Relaxed structures: LaCo2GeSi

Biaxial strain was applied to LaCo2GeSi in the (110) plane. Positive strain is tensile. The atoms and the rest of the lattice relaxed, so that the only stress is the imposed one.

LaCo2GeSi (I4mm), -0.75% biaxial strain in the (110) plane, relaxed in PBE (VASP):
{"group": "Fmm2", "cell": {"a": 5.638, "b": 5.712, "c": 10.262}, "sites": [["Co", "8b", 0.25, 0.25, 0.2452], ["Ge", "4a", 0, 0, 0.3678], ["La", "4a", 0, 0, 0.0019], ["Si", "4a", 0, 0, 0.6398]]}

LaCo2GeSi (I4mm), -1.5% biaxial strain in the (110) plane, relaxed in PBE (VASP):
{"group": "Fmm2", "cell": {"a": 5.595, "b": 5.75, "c": 10.184}, "sites": [["Co", "8b", 0.25, 0.25, 0.2453], ["Ge", "4a", 0, 0, 0.3681], ["La", "4a", 0, 0, 0.0018], ["Si", "4a", 0, 0, 0.6395]]}

LaCo2GeSi (I4mm), -2.25% biaxial strain in the (110) plane, relaxed in PBE (VASP):
{"group": "Fmm2", "cell": {"a": 5.553, "b": 5.799, "c": 10.107}, "sites": [["Co", "8b", 0.25, 0.25, 0.2453], ["Ge", "4a", 0, 0, 0.368], ["La", "4a", 0, 0, 0.0018], ["Si", "4a", 0, 0, 0.6397]]}

LaCo2GeSi (I4mm), -2.25% biaxial strain in the (110) plane, other dimensions held, relaxed in PBE (VASP):
{"group": "Fmm2", "cell": {"a": 5.553, "b": 5.68, "c": 10.107}, "sites": [["Co", "8b", 0.25, 0.25, 0.2454], ["Ge", "4a", 0, 0, 0.3695], ["La", "4a", 0, 0, 0.0017], ["Si", "4a", 0, 0, 0.6381]]}
